Crystal record: PbCdTe2 (R-3m)

The starting structure is that of InTe (Fm-3m), with In replaced by equal parts of Cd and Pb in one ordered arrangement.

PBEsol: plane-wave DFT (VASP), gave the structure
MACE-MPA-0: machine-learned potential, relaxed for itself

Computing times, on virtual CPUs of a shared server
Method | k-points | One run
PBEsol (VASP) | 9×9×9 | 84 s on 1 CPU
MACE-MPA-0 | n/a | under 1 s on 1 CPU
One run is the wall time to compute the 4-atom cell from scratch, at fixed geometry with those k-points, plus any analysis of its bands, orbitals and charges, which differs between methods.

The density of states is a broadened average over interpolated bands, and can be 20% or more from the value at the Fermi level itself. The orbitals' densities at the program's own Fermi level add up to more than the PBEsol density of states. Two such values in three are over 10% too low, and some by half.

Formation energy (eV/atom): PBEsol gives −0.310, MACE-MPA-0 gives −0.372
Volume per atom (Å³): PBEsol gives 30.09, MACE-MPA-0 gives 31.88
Bulk modulus (GPa): MACE-MPA-0 gives 42
Density of states at E_F (states/eV per atom): PBEsol gives 0.12

It has no band gap in PBEsol.

At 0 K, MACE-MPA-0 finds no imaginary vibration in a supercell of 16 atoms.

{"space_group": "R-3m (No. 166, hexagonal axes)", "abc_angstrom": [4.406, 4.406, 21.473], "angles": [90, 90, 120], "sites": [["Cd", "3b", 0, 0, 0.5], ["Te", "6c", 0, 0, 0.2425], ["Pb", "3a", 0, 0, 0]]}